Relaxed structures: Mg2ZrPt9

In Mg2ZrPt9, one Pt atom in 18 (site 1 of 4) was replaced by Ni, Zn or Pd. All runs used one cell of 24 atoms, in which the atoms and the lattice relaxed.

Mg2ZrPt9 (P4/mmm), relaxed in HSE06:
{"group": "P4/mmm", "cell": {"a": 3.962, "c": 11.767}, "sites": [["Mg", "2g", 0, 0, 0.3383], ["Pt", "1c", 0.5, 0.5, 0], ["Pt", "2e", 0, 0.5, 0.5], ["Pt", "2h", 0.5, 0.5, 0.3354], ["Pt", "4i", 0, 0.5, 0.1699], ["Zr", "1a", 0, 0, 0]]}

Ni substituting for Pt (site 1 of 4) in Mg2ZrPt9 (P4/mmm), 1 in 18, relaxed in r2SCAN:
{"group": "I4/mmm", "cell": {"a": 5.592, "c": 23.57}, "sites": [["Mg", "8g", 0, 0.5, 0.1685], ["Ni", "2a", 0, 0, 0], ["Pt", "2b", 0, 0, 0.5], ["Pt", "4e", 0, 0, 0.167], ["Pt", "4e", 0, 0, 0.333], ["Pt", "8f", 0.25, 0.25, 0.25], ["Pt", "16m", 0.2474, 0.2474, 0.0835], ["Zr", "4c", 0, 0.5, 0]]}

Ni substituting for Pt (site 1 of 4) in Mg2ZrPt9 (P4/mmm), 1 in 18, relaxed in PBEsol:
{"group": "I4/mmm", "cell": {"a": 5.56, "c": 23.47}, "sites": [["Mg", "8g", 0, 0.5, 0.1683], ["Ni", "2a", 0, 0, 0], ["Pt", "2b", 0, 0, 0.5], ["Pt", "4e", 0, 0, 0.1669], ["Pt", "4e", 0, 0, 0.3331], ["Pt", "8f", 0.25, 0.25, 0.25], ["Pt", "16m", 0.2475, 0.2475, 0.0834], ["Zr", "4c", 0, 0.5, 0]]}

Ni substituting for Pt (site 1 of 4) in Mg2ZrPt9 (P4/mmm), 1 in 18, relaxed in HSE06:
{"group": "I4/mmm", "cell": {"a": 5.579, "c": 23.496}, "sites": [["Mg", "8g", 0, 0.5, 0.1685], ["Ni", "2a", 0, 0, 0], ["Pt", "2b", 0, 0, 0.5], ["Pt", "4e", 0, 0, 0.167], ["Pt", "4e", 0, 0, 0.3329], ["Pt", "8f", 0.25, 0.25, 0.25], ["Pt", "16m", 0.2475, 0.2475, 0.0835], ["Zr", "4c", 0, 0.5, 0]]}

Zn substituting for Pt (site 1 of 4) in Mg2ZrPt9 (P4/mmm), 1 in 18, relaxed in r2SCAN:
{"group": "I4/mmm", "cell": {"a": 5.633, "c": 23.449}, "sites": [["Mg", "8g", 0, 0.5, 0.1693], ["Pt", "2b", 0, 0, 0.5], ["Pt", "4e", 0, 0, 0.1672], ["Pt", "4e", 0, 0, 0.3327], ["Pt", "8f", 0.25, 0.25, 0.25], ["Pt", "16m", 0.2483, 0.2483, 0.0835], ["Zn", "2a", 0, 0, 0], ["Zr", "4c", 0, 0.5, 0]]}

Zn substituting for Pt (site 1 of 4) in Mg2ZrPt9 (P4/mmm), 1 in 18, relaxed in PBEsol:
{"group": "I4/mmm", "cell": {"a": 5.6, "c": 23.355}, "sites": [["Mg", "8g", 0, 0.5, 0.1691], ["Pt", "2b", 0, 0, 0.5], ["Pt", "4e", 0, 0, 0.1671], ["Pt", "4e", 0, 0, 0.3328], ["Pt", "8f", 0.25, 0.25, 0.25], ["Pt", "16m", 0.2484, 0.2484, 0.0835], ["Zn", "2a", 0, 0, 0], ["Zr", "4c", 0, 0.5, 0]]}

Zn substituting for Pt (site 1 of 4) in Mg2ZrPt9 (P4/mmm), 1 in 18, relaxed in HSE06:
{"group": "I4/mmm", "cell": {"a": 5.624, "c": 23.368}, "sites": [["Mg", "8g", 0, 0.5, 0.1694], ["Pt", "2b", 0, 0, 0.5], ["Pt", "4e", 0, 0, 0.1674], ["Pt", "4e", 0, 0, 0.3324], ["Pt", "8f", 0.25, 0.25, 0.25], ["Pt", "16m", 0.2485, 0.2485, 0.0834], ["Zn", "2a", 0, 0, 0], ["Zr", "4c", 0, 0.5, 0]]}

Pd substituting for Pt (site 1 of 4) in Mg2ZrPt9 (P4/mmm), 1 in 18, relaxed in r2SCAN:
{"group": "I4/mmm", "cell": {"a": 5.611, "c": 23.63}, "sites": [["Mg", "8g", 0, 0.5, 0.1691], ["Pd", "2a", 0, 0, 0], ["Pt", "2b", 0, 0, 0.5], ["Pt", "4e", 0, 0, 0.1674], ["Pt", "4e", 0, 0, 0.3321], ["Pt", "8f", 0.25, 0.25, 0.25], ["Pt", "16m", 0.2496, 0.2496, 0.085], ["Zr", "4c", 0, 0.5, 0]]}

Pd substituting for Pt (site 1 of 4) in Mg2ZrPt9 (P4/mmm), 1 in 18, relaxed in PBEsol:
{"group": "I4/mmm", "cell": {"a": 5.578, "c": 23.534}, "sites": [["Mg", "8g", 0, 0.5, 0.1689], ["Pd", "2a", 0, 0, 0], ["Pt", "2b", 0, 0, 0.5], ["Pt", "4e", 0, 0, 0.1673], ["Pt", "4e", 0, 0, 0.3322], ["Pt", "8f", 0.25, 0.25, 0.25], ["Pt", "16m", 0.2496, 0.2496, 0.0847], ["Zr", "4c", 0, 0.5, 0]]}

Pd substituting for Pt (site 1 of 4) in Mg2ZrPt9 (P4/mmm), 1 in 18, relaxed in HSE06:
{"group": "I4/mmm", "cell": {"a": 5.598, "c": 23.558}, "sites": [["Mg", "8g", 0, 0.5, 0.1691], ["Pd", "2a", 0, 0, 0], ["Pt", "2b", 0, 0, 0.5], ["Pt", "4e", 0, 0, 0.1675], ["Pt", "4e", 0, 0, 0.332], ["Pt", "8f", 0.25, 0.25, 0.25], ["Pt", "16m", 0.2497, 0.2497, 0.085], ["Zr", "4c", 0, 0.5, 0]]}
